Relaxed structures: CsSr2BiO5

In CsSr2BiO5, a fraction x of the Bi atoms was replaced by Sb. Every composition used one cell of 18 atoms with 2 of these sites, and the atoms and the lattice relaxed.

CsSr2BiO5 (Immm), relaxed in r2SCAN (VASP):
{"group": "Immm", "cell": {"a": 4.284, "b": 6.473, "c": 11.525}, "sites": [["Bi", "2c", 0, 0, 0.5], ["Cs", "2a", 0, 0, 0], ["O", "2d", 0, 0.5, 0], ["O", "8l", 0, 0.2146, 0.3621], ["Sr", "4j", 0, 0.5, 0.2233]]}

CsSr2BiO5 (Immm), relaxed in vdW-DF3-opt1 (Quantum ESPRESSO):
{"group": "Immm", "cell": {"a": 4.273, "b": 6.407, "c": 11.495}, "sites": [["Bi", "2c", 0, 0, 0.5], ["Cs", "2a", 0, 0, 0], ["O", "2d", 0, 0.5, 0], ["O", "8l", 0, 0.2172, 0.361], ["Sr", "4j", 0, 0.5, 0.2228]]}

CsSr2BiO5 (started in Immm), relaxed in WC (SIESTA):
{"group": "C2/m", "cell": {"a": 7.697, "b": 11.605, "c": 4.297, "beta": 123.93}, "sites": [["Bi", "2b", 0, 0.5, 0], ["Cs", "2a", 0, 0, 0], ["O", "2d", 0, 0.5, 0.5], ["O", "8j", 0.2187, 0.36, 0.2188], ["Sr", "4h", 0, 0.278, 0.5]]}

Cs2Sr4BiSbO10 (C2/m), relaxed in PBEsol (VASP):
{"group": "C2/m", "cell": {"a": 7.644, "b": 11.365, "c": 7.648, "beta": 113.56}, "sites": [["Bi", "2b", 0, 0.5, 0], ["Cs", "2a", 0, 0, 0], ["Cs", "2d", 0, 0.5, 0.5], ["O", "4i", 0.2408, 0, 0.7443], ["O", "8j", 0.1059, 0.3607, 0.8897], ["O", "8j", 0.1072, 0.1321, 0.3972], ["Sb", "2c", 0, 0, 0.5], ["Sr", "8j", 0.2495, 0.276, 0.2545]]}

Cs2Sr4BiSbO10 (C2/m), relaxed in vdW-DF3-opt1 (Quantum ESPRESSO):
{"group": "C2/m", "cell": {"a": 7.645, "b": 11.368, "c": 7.649, "beta": 113.46}, "sites": [["Bi", "2b", 0, 0.5, 0], ["Cs", "2a", 0, 0, 0], ["Cs", "2d", 0, 0.5, 0.5], ["O", "4i", 0.2411, 0, 0.7447], ["O", "8j", 0.1063, 0.3602, 0.8893], ["O", "8j", 0.1076, 0.1326, 0.3966], ["Sb", "2c", 0, 0, 0.5], ["Sr", "8j", 0.2493, 0.276, 0.2544]]}

Cs2Sr4BiSbO10 (C2/m), relaxed in HSE06 (VASP):
{"group": "C2/m", "cell": {"a": 7.683, "b": 11.374, "c": 7.687, "beta": 113.93}, "sites": [["Bi", "2b", 0, 0.5, 0], ["Cs", "2a", 0, 0, 0], ["Cs", "2d", 0, 0.5, 0.5], ["O", "4i", 0.2409, 0, 0.7442], ["O", "8j", 0.1045, 0.3627, 0.8911], ["O", "8j", 0.1058, 0.1309, 0.3984], ["Sb", "2c", 0, 0, 0.5], ["Sr", "8j", 0.2497, 0.2242, 0.7453]]}

Cs2Sr4BiSbO10 (C2/m), relaxed in WC (SIESTA):
{"group": "C2/m", "cell": {"a": 7.635, "b": 11.467, "c": 7.64, "beta": 112.97}, "sites": [["Bi", "2b", 0, 0.5, 0], ["Cs", "2a", 0, 0, 0], ["Cs", "2d", 0, 0.5, 0.5], ["O", "4i", 0.2406, 0, 0.7449], ["O", "8j", 0.1068, 0.3592, 0.8882], ["O", "8j", 0.1087, 0.1331, 0.3961], ["Sb", "2c", 0, 0, 0.5], ["Sr", "8j", 0.2492, 0.2767, 0.2546]]}

CsSr2SbO5 (Immm), relaxed in r2SCAN (VASP):
{"group": "Immm", "cell": {"a": 4.105, "b": 6.442, "c": 11.27}, "sites": [["Cs", "2a", 0, 0, 0], ["O", "2d", 0, 0.5, 0], ["O", "8l", 0, 0.2074, 0.3684], ["Sb", "2c", 0, 0, 0.5], ["Sr", "4j", 0, 0.5, 0.226]]}

CsSr2SbO5 (Immm), relaxed in PBEsol (VASP):
{"group": "Immm", "cell": {"a": 4.102, "b": 6.381, "c": 11.252}, "sites": [["Cs", "2a", 0, 0, 0], ["O", "2d", 0, 0.5, 0], ["O", "8l", 0, 0.2098, 0.3673], ["Sb", "2c", 0, 0, 0.5], ["Sr", "4j", 0, 0.5, 0.2253]]}

CsSr2SbO5 (Immm), relaxed in vdW-DF3-opt1 (Quantum ESPRESSO):
{"group": "Immm", "cell": {"a": 4.114, "b": 6.379, "c": 11.25}, "sites": [["Cs", "2a", 0, 0, 0], ["O", "2d", 0, 0.5, 0], ["O", "8l", 0, 0.2107, 0.3667], ["Sb", "2c", 0, 0, 0.5], ["Sr", "4j", 0, 0.5, 0.2254]]}

CsSr2SbO5 (Immm), relaxed in HSE06 (VASP):
{"group": "Immm", "cell": {"a": 4.102, "b": 6.427, "c": 11.271}, "sites": [["Cs", "2a", 0, 0, 0], ["O", "2d", 0, 0.5, 0], ["O", "8l", 0, 0.2072, 0.3687], ["Sb", "2c", 0, 0, 0.5], ["Sr", "4j", 0, 0.5, 0.2253]]}

CsSr2SbO5 (started in Immm), relaxed in WC (SIESTA):
{"group": "C2/m", "cell": {"a": 7.574, "b": 11.341, "c": 4.134, "beta": 123.07}, "sites": [["Cs", "2a", 0, 0, 0], ["O", "2d", 0, 0.5, 0.5], ["O", "8j", 0.2124, 0.3662, 0.2124], ["Sb", "2b", 0, 0.5, 0], ["Sr", "4h", 0, 0.2753, 0.5]]}
